Crystal record: RbK3Ag4Se4 (I4mm)

This crystal was derived from KAgSe (P4/nmm) by replacing 25% of the K by Rb in an ordered pattern.

Method
Structure relaxed by HSE06 in our DFT code. Also run on that structure: HLE17 (VASP). Relaxed separately: r2SCAN (our DFT code) and the machine-learned potential PET-MAD-S 1.6.

Computing times, on virtual CPUs of a shared Intel Xeon server
Method | k-points | One run
HSE06 (our DFT code) | 3×3×3 | 2.9 min on 2 CPUs
r2SCAN (our DFT code) | 5×5×5 | 3.7 min on 2 CPUs
HLE17 (VASP) | 5×5×5 | not given
PET-MAD-S 1.6 | n/a | under 1 s on 1 CPU
One run is the wall time to compute the 12-atom cell from scratch, at fixed geometry with those k-points, plus any analysis of its bands, orbitals and charges, which differs between methods. Semilocal runs correct the energies, forces and stresses of HSE06 (our DFT code) for a coarse k-mesh, and a single run's time leaves them out.

HLE17 is the meta-GGA TPSS with its exchange raised by a quarter and its correlation halved, for band gaps. The HSE06 k-mesh is coarse, which can put its gap about 0.05 eV off.

Structure
The crystal is tetragonal (I4mm). Its primitive cell in POSCAR format:
RbK3Ag4Se4
1.0
0 0 6.4654
0 -6.4654 0
7.7702 3.2327 -3.2327
Rb K Se Ag
1 3 4 4
Direct
0.9261 0.9261 0.3522
0.414 0.414 0.328
0.5827 0.0827 0.6654
0.0827 0.5827 0.6654
0.1484 0.1484 0.7969
0.6395 0.6395 0.779
0.3543 0.8543 0.2087
0.8543 0.3543 0.2087
0.9948 0.9948 0.9989
0.5042 0.5042 0.9989
0.9948 0.5042 0.9989
0.5042 0.9948 0.9989

Stability
At 0 K, HSE06 finds no imaginary vibration at the zone centre.

Properties
Property | Method and value
Band gap (eV) | HSE06 gives 1.37, r2SCAN gives 0.95, HLE17 gives 1.57
Formation energy (eV/atom) | HSE06 gives −0.769, r2SCAN gives −0.795, PET-MAD-S 1.6 gives −0.807
Volume per atom (Å³) | HSE06 gives 27.07, r2SCAN gives 26.67, PET-MAD-S 1.6 gives 26.78
Bulk modulus (GPa) | PET-MAD-S 1.6 gives 29
Harmonic-mean electron mass (m_e) | r2SCAN gives 0.186
Shear modulus (GPa) | PET-MAD-S 1.6 gives 14

In HSE06 the gap is direct in this ordered cell. PBEsol in our DFT code disagrees on the band gap, giving 0.40 eV.